Sc2ZrTi3Nb2C8 (C2/m)

Sc2ZrTi3Nb2C8 was derived from ScZr2NbC4 (P2/m) by rearranging the Zr and Nb atoms into a pattern of space group Imma, then replacing 75% of the Zr by Ti in an ordered pattern.

How was it computed?
r2SCAN: meta-GGA DFT (our DFT code), gave the structure
HSE06: hybrid DFT (our DFT code), relaxed for itself
PBEsol: plane-wave DFT (our DFT code), relaxed for itself

Computing times, on virtual CPUs of a shared AMD EPYC server
Method | k-points | One run
r2SCAN (our DFT code) | 7×7×7 | 2.9 min on 1 CPU
r2SCAN (VASP) | 7×7×7 | not given
PBEsol (our DFT code) | 7×7×7 | 96 s on 1 CPU
r2SCAN+rVV10 (our DFT code) | 7×7×7 | 1.7 min on 1 CPU
HSE12s+SOC (our DFT code) | 7×7×7 | 11 min on 16 CPUs
HSE06 (our DFT code) | 7×7×7 | 96 s on 12 CPUs
One run is the wall time to compute the 16-atom cell from scratch, at fixed geometry with those k-points, plus any analysis of its bands, orbitals and charges, which differs between methods.

The formation energy's elemental references include diamond-cubic C. HSE06 tends to make a metal's bands too wide and its moments too large, so a GGA is often nearer to measurement. The density of states is a broadened average over interpolated bands, and can be 20% or more from the value at the Fermi level itself.

Where are the atoms?
The crystal is monoclinic, C2/m (No. 12), with a = 8.983 Å, b = 8.962 Å, c = 6.350 Å, β = 134.9°. Its sites are C 4h (0, 0.249, 1/2), 4g (0, 0.255, 0), 4i (0.257, 0, 0.513), 4i (0.745, 0, 0.001); Sc 2a (0, 0, 0), 2c (0, 0, 1/2); Ti 4f (1/4, 1/4, 1/2), 2b (0, 1/2, 0); Nb 4e (1/4, 1/4, 0); Zr 2d (0, 1/2, 1/2).

What is known of its stability?
At 0 K, PBEsol finds no imaginary vibration at the zone centre. Its r2SCAN energy of mixing from ScZr2NbC4 and ScTi2NbC4 in the Imma structure is +26 meV/atom.

What does the calculation predict?
Formation energy (eV/atom): r2SCAN gives −0.872, HSE06 gives −0.825, PBEsol gives −0.757
Volume per atom (Å³): r2SCAN gives 11.31, HSE06 gives 11.15, PBEsol gives 11.03
Density of states within 0.4 eV of E_F (states/eV per atom): r2SCAN gives 0.16, HSE06 gives 0.12, PBEsol gives 0.18

It has no band gap in r2SCAN. It has none in HSE12s+SOC or HSE06 either.